Crystal record: BaPdSe2 (Cmcm)

BaPdSe2 was built from BaPdS2 (Cmcm) by replacing S by Se.

r2SCAN: meta-GGA DFT (VASP), gave the structure
G0W0@r2SCAN: many-body GW (VASP), at the r2SCAN geometry
PBEsol: plane-wave DFT (VASP), relaxed for itself

Computing times, on virtual CPUs of a shared Intel Xeon server
Method | k-points | One run
r2SCAN (VASP) | 4×4×4 | not given
r2SCAN (GPAW) | 4×4×4 | 4 min on 8 CPUs
PBEsol (VASP) | 4×4×4 | not given
MS2 (GPAW) | 4×4×4 | 5.6 min on 2 CPUs
HSE06 (VASP) | 2×2×3 | not given
ωB97X (VASP) | 2×2×3 | not given
G0W0@r2SCAN (VASP) | 3×3×3 | not given
One run is the wall time to compute the 8-atom cell from scratch, at fixed geometry with those k-points, plus any analysis of its bands, orbitals and charges, which differs between methods.

The G0W0@r2SCAN gap is rough, as its basis and k-mesh aren't fully converged.

Property | Method and value
Band gap (eV) | r2SCAN gives 0.33, G0W0@r2SCAN gives 0.79, PBEsol gives 0.08
Formation energy (eV/atom) | r2SCAN gives −1.368, PBEsol gives −1.181
Volume per atom (Å³) | r2SCAN gives 28.76, PBEsol gives 27.48
Bulk modulus (GPa) | r2SCAN gives 39, PBEsol gives 39
Harmonic-mean electron mass (m_e) | r2SCAN gives 0.439

In r2SCAN the gap is direct; the valence edge is mainly Pd d; the conduction edge is mainly Pd d and Se p. ωB97X typically makes a semiconductor's gap 4.2 eV too wide. The hybrid ωB97X in the program VASP disagrees on the band gap, giving 5.11 eV. The hybrid HSE06 in the program VASP disagrees on the band gap, giving 1.16 eV.

At 0 K, PBEsol finds no imaginary vibration at the zone centre.

The crystal is orthorhombic (Cmcm). Its primitive cell in extended XYZ format, in Å:
8
Lattice="-6.604 -0.0468 0 2.7908 -5.9856 0 0 0 5.8018" pbc="T T T"
Se 0.018 -2.025 4.351
Se -3.831 -4.008 1.45
Se -1.837 -0.853 1.45
Se -1.977 -5.18 4.351
Pd 0 0 2.901
Pd 0 0 0
Ba -3.309 -2.13 4.351
Ba -0.505 -3.902 1.45